Relaxed structures: MgZn2O3

The amount of Mn in MgZn2O3 was varied, by putting it in place of one Zn atom in cells of 30 and 12 atoms. In each cell the atoms and the lattice relaxed.

Mn substituting for Zn in MgZn2O3 (Imm2), 10% Mn, spin-polarized, relaxed in r2SCAN (VASP):
30
Lattice="-2.2757 -4.8599 -4.8465 2.2763 4.862 -4.8489 4.5516 -6.4811 0.0011" pbc="T T T"
Mn 2.276 -4.859 -8.076
O 1.1 -3.192 -8.097
Zn 2.279 -1.602 -8.083
O 1.131 0.015 -8.094
O 3.412 -8.089 -6.451
Zn -0.005 -3.236 -6.461
Zn 4.562 -3.225 -6.459
O 3.402 -1.617 -6.451
Zn 0.017 0.002 -6.46
O 3.436 -4.855 -6.402
O 1.188 -9.718 -4.882
Mg 2.274 -8.092 -4.853
O 1.148 -3.25 -4.852
Mg 2.253 -1.633 -4.855
Mg 2.246 1.628 -4.853
O 1.155 -6.481 -4.846
Mg 2.264 -4.862 -4.83
O 5.708 -3.226 -4.848
O 1.163 -0.006 -4.842
O 3.406 -8.1 -3.244
O 3.41 -4.872 -3.238
Zn 4.562 -3.257 -3.232
Zn 0.006 -3.234 -3.233
O 3.378 -1.669 -3.249
Zn 0.009 -0.004 -3.232
Zn 2.278 -4.861 -1.616
O 1.121 -3.248 -1.597
Zn 2.275 -1.635 -1.612
O 1.142 -0.008 -1.609
Mg 0.002 0 -0.009

Mn substituting for Zn in MgZn2O3 (Imm2), 10% Mn, spin-polarized, relaxed in PBEsol (VASP):
30
Lattice="-2.2723 -4.8657 -4.8454 2.2729 4.8658 -4.8458 4.5446 -6.4873 -0.0002" pbc="T T T"
Mn 2.27 -4.867 -8.075
O 1.112 -3.21 -8.087
Zn 2.276 -1.61 -8.078
O 1.135 0.01 -8.085
O 3.408 -8.101 -6.454
Zn -0.005 -3.242 -6.458
Zn 4.552 -3.235 -6.46
O 3.403 -1.621 -6.454
Zn 0.012 -0.001 -6.459
O 3.425 -4.863 -6.42
O 1.171 -9.73 -4.87
Mg 2.251 -1.63 -4.852
Mg 2.246 1.626 -4.85
Mg 2.266 -8.103 -4.85
O 1.148 -6.488 -4.844
Mg 2.257 -4.866 -4.833
O 1.141 -3.249 -4.849
O 5.693 -3.234 -4.848
O 1.152 -0.005 -4.842
O 3.406 -8.108 -3.239
O 3.408 -4.874 -3.234
Zn 4.554 -3.257 -3.234
Zn 0.006 -3.238 -3.23
O 3.385 -1.659 -3.242
Zn 0.007 -0.002 -3.231
Zn 2.274 -4.865 -1.615
O 1.128 -3.248 -1.602
Zn 2.275 -1.631 -1.61
O 1.141 -0.006 -1.612
Mg 4.542 -6.489 -0.006

Mn substituting for Zn in MgZn2O3 (Imm2), 25% Mn, spin-polarized, relaxed in r2SCAN (VASP):
12
Lattice="4.5745 -3.2485 0.0016 -4.5748 -3.249 0.0004 -2.2881 -1.623 -4.8653" pbc="T T T"
Mg -2.3 -4.872 -4.856
O -3.408 -3.249 -4.864
O -1.177 -4.908 -3.252
Zn -4.57 -3.249 -3.252
O -1.186 -1.588 -3.263
Mn 0.009 -3.248 -3.234
Zn -2.285 -4.873 -1.619
O -3.436 -3.251 -1.619
O 1.163 -3.248 -1.556
Zn -2.282 -1.628 -1.612
Mg -0.015 -6.493 -0.018
O -1.106 -4.868 -0.037

Mn substituting for Zn in MgZn2O3 (Imm2), 25% Mn, spin-polarized, relaxed in PBEsol (VASP):
12
Lattice="4.5619 -3.2502 -0.0002 -4.5612 -3.2493 0.0006 -2.2802 -1.6244 -4.8589" pbc="T T T"
Mg -2.295 -4.875 -4.852
O -1.165 -1.599 -3.252
O -1.159 -4.9 -3.245
Zn -4.553 -3.248 -3.244
Mn 0.007 -3.25 -3.234
Zn -2.279 -4.873 -1.619
O -3.421 -3.25 -1.617
O 1.156 -3.25 -1.575
Zn -2.275 -1.626 -1.615
O -1.115 -4.873 -0.026
Mg 4.547 -3.25 -0.014
O -1.126 -1.626 0
